Relaxed structures: SnS2

The amount of Hf in SnS2 was varied, by putting it in place of one Sn atom in cells of 24 and 12 atoms. In each cell the atoms and the lattice relaxed.

SnS2 (P63mc), relaxed in optB88-vdW (SIESTA):
{"group": "P6_3mc", "cell": {"a": 3.759, "c": 11.779}, "sites": [["S", "2a", 0, 0, 0.3722], ["S", "2b", "1/3", "2/3", 0.6277], ["Sn", "2b", "1/3", "2/3", 0.0001]]}

Hf substituting for Sn in SnS2 (P63mc), 12.5% Hf, relaxed in r2SCAN+rVV10 (our DFT code):
{"group": "P3m1", "cell": {"a": 7.322, "c": 11.952}, "sites": [["Hf", "1a", 0, 0, 0.001], ["S", "1a", 0, 0, 0.6219], ["S", "1b", "1/3", "2/3", 0.3775], ["S", "1b", "1/3", "2/3", 0.8784], ["S", "1c", "2/3", "1/3", 0.1214], ["S", "3d", 0.0003, 0.5002, 0.6226], ["S", "3d", 0.1663, 0.3325, 0.1226], ["S", "3d", 0.3318, 0.1659, 0.8776], ["S", "3d", 0.3339, 0.1669, 0.3774], ["Sn", "1c", "2/3", "1/3", 0.5005], ["Sn", "3d", 0.1668, 0.3336, 0.4998], ["Sn", "3d", 0.5001, 0.0003, 0.9998]]}

Hf substituting for Sn in SnS2 (P63mc), 12.5% Hf, relaxed in rVV10 (our DFT code):
{"group": "P3m1", "cell": {"a": 7.467, "c": 11.758}, "sites": [["Hf", "1a", 0, 0, 0.0028], ["S", "1a", 0, 0, 0.6258], ["S", "1b", "1/3", "2/3", 0.3731], ["S", "1b", "1/3", "2/3", 0.8736], ["S", "1c", "2/3", "1/3", 0.1257], ["S", "3d", 0.0008, 0.5004, 0.6272], ["S", "3d", 0.1652, 0.3305, 0.1262], ["S", "3d", 0.3287, 0.1643, 0.8739], ["S", "3d", 0.3346, 0.1673, 0.3731], ["Sn", "1c", "2/3", "1/3", 0.5012], ["Sn", "3d", 0.1669, 0.3338, 0.4997], ["Sn", "3d", 0.5004, 0.0007, 0.9992]]}

Hf substituting for Sn in SnS2 (P63mc), 12.5% Hf, relaxed in LDA (VASP):
{"group": "P3m1", "cell": {"a": 7.262, "c": 11.486}, "sites": [["Hf", "1a", 0, 0, 0.0027], ["S", "1a", 0, 0, 0.6271], ["S", "1b", "1/3", "2/3", 0.3716], ["S", "1b", "1/3", "2/3", 0.8726], ["S", "1c", "2/3", "1/3", 0.1269], ["S", "3d", 0.0009, 0.5004, 0.6286], ["S", "3d", 0.1653, 0.3306, 0.128], ["S", "3d", 0.3284, 0.1642, 0.8722], ["S", "3d", 0.3347, 0.1673, 0.3716], ["Sn", "1c", "2/3", "1/3", 0.5013], ["Sn", "3d", 0.1669, 0.3339, 0.4996], ["Sn", "3d", 0.5003, 0.0007, 0.9993]]}

Hf substituting for Sn in SnS2 (P63mc), 12.5% Hf, relaxed in optB88-vdW (SIESTA):
{"group": "P3m1", "cell": {"a": 7.492, "c": 11.825}, "sites": [["Hf", "1a", 0, 0, 0.0007], ["S", "1a", 0, 0, 0.6264], ["S", "1b", "1/3", "2/3", 0.3722], ["S", "1b", "1/3", "2/3", 0.8733], ["S", "1c", "2/3", "1/3", 0.1266], ["S", "3d", 0.0008, 0.5004, 0.6279], ["S", "3d", 0.1634, 0.3269, 0.126], ["S", "3d", 0.3268, 0.1634, 0.8738], ["S", "3d", 0.3346, 0.1673, 0.3725], ["Sn", "1c", "2/3", "1/3", 0.5014], ["Sn", "3d", 0.167, 0.334, 0.4997], ["Sn", "3d", 0.5002, 0.0004, 0.9999]]}

Hf substituting for Sn in SnS2 (P63mc), 25% Hf, relaxed in r2SCAN+rVV10 (our DFT code) (doubtful):
12
Lattice="1.8267 -3.1639 0 -3.6533 0 0 0 0 -23.8775" pbc="T T T"
S 0 0 -22.474
S -1.827 -1.055 -19.377
Sn 0 -2.109 -17.911
S 0 0 -16.444
S 0 -2.109 -13.397
Sn -1.827 -1.055 -11.931
S 0 0 -10.464
S -1.827 -1.055 -7.417
Sn 0 -2.109 -5.951
S 0 0 -4.484
S 0 -2.109 -1.451
Hf -1.827 -1.055 -0.024

Hf substituting for Sn in SnS2 (P63mc), 25% Hf, relaxed in rVV10 (our DFT code):
12
Lattice="1.8601 -3.2218 0 -3.7202 0 0 0 0 -23.5582" pbc="T T T"
S 0 0 -22.144
S -1.86 -1.074 -19.155
Sn 0 -2.148 -17.661
S 0 0 -16.163
S 0 -2.148 -13.271
Sn -1.86 -1.074 -11.776
S 0 0 -10.277
S -1.86 -1.074 -7.383
Sn 0 -2.148 -5.888
S 0 0 -4.391
S 0 -2.148 -1.446
Hf -1.86 -1.074 -0.017

Hf substituting for Sn in SnS2 (P63mc), 25% Hf, relaxed in LDA (VASP):
12
Lattice="1.8085 -3.1324 0 -3.617 0 0 0 0 -22.9927" pbc="T T T"
S 0 0 -21.61
S -1.809 -1.044 -18.708
Sn 0 -2.088 -17.232
S 0 0 -15.751
S 0 -2.088 -12.966
Sn -1.809 -1.044 -11.488
S 0 0 -10.006
S -1.809 -1.044 -7.218
Sn 0 -2.088 -5.74
S 0 0 -4.26
S 0 -2.088 -1.449
Hf -1.809 -1.044 -0.033

Hf substituting for Sn in SnS2 (P63mc), 25% Hf, relaxed in optB88-vdW (SIESTA):
12
Lattice="1.8633 -3.2274 0 -3.7266 0 0 0 0 -23.6953" pbc="T T T"
S 0 0 -22.291
S -1.863 -1.076 -19.286
Sn 0 -2.152 -17.774
S 0 0 -16.257
S 0 -2.152 -13.359
Sn -1.863 -1.076 -11.846
S 0 0 -10.329
S -1.863 -1.076 -7.428
Sn 0 -2.152 -5.915
S 0 0 -4.399
S 0 -2.152 -1.428
Hf -1.863 -1.076 -0.012
